Crystal record: NbNiSi (Pnma)

The starting structure is Materials Project mp-1102658.

Method
VASP relaxed the atoms and the lattice in PBE, with PBE PAW potentials (Si, Ni_pv, Nb_pv), a 520 eV cutoff, Gaussian smearing of 0.1 eV and 4×7×4 k-points along the computed cell's own vectors. The spins are collinear and spin–orbit coupling is left out, so no moment has an orbital part. An atom's moment is the part within a sphere round it, so the atoms' moments needn't add up to the cell's.

Computing times, on virtual CPUs of a shared Intel Xeon server
Method | k-points | Work | Runs | Total CPU time
PBE (VASP) | 4×7×4 | 1 cell of 12 atoms, relaxed | 6 | 4.3 h
A total includes any relaxation, mostly from another method's geometry, and further runs for band edges, spin states, other properties or references, whose cells and meshes can differ.

The PBE formation energy is against the pure elements, each relaxed by the same method, and has no fitted corrections. In a test on known compounds, such values lay typically 0.05 eV per atom from measured enthalpies, and over 0.18 in one case of ten. It doesn't show whether the crystal is stable against other compounds.

Structure
The crystal is orthorhombic (Pnma). Its 12-atom cell in fractional coordinates:
a, b, c = 6.248, 3.689, 7.111 Å; α, β, γ = 90°, 90°, 90°
Si 0.7798 0.25 0.6181
Si 0.2798 0.25 0.8819
Si 0.2202 0.75 0.3819
Si 0.7202 0.75 0.1181
Ni 0.1517 0.25 0.5665
Ni 0.6517 0.25 0.9335
Ni 0.8483 0.75 0.4335
Ni 0.3483 0.75 0.0665
Nb 0.0199 0.25 0.1752
Nb 0.5199 0.25 0.3248
Nb 0.9801 0.75 0.8248
Nb 0.4801 0.75 0.6752

Spin moments in μB, in the same order of atoms:
PBE: 0.00 0.00 0.00 0.00 0.00 0.00 0.00 0.00 0.00 0.00 0.00 0.00

Results
Net spin moment of the 12-atom cell: PBE gives 0.00 μB
Formation energy: PBE gives −0.725 eV/atom
Volume: PBE gives 13.66 Å³ per atom

In PBE the state given has no atom with a moment of 0.1 μB or more, and no gap or one of under 0.1 eV. Its spins started with sizes of 1.5 μB on Ni. The crystal was first relaxed from a start with parallel spins, and two other patterns of signs were then tried at that geometry. Both ended with much the same moments as the first. An order that wasn't tried may lie lower. The relaxation kept the symmetry of the atoms and their starting spins. Any distortions of under 0.02 Å were then averaged out.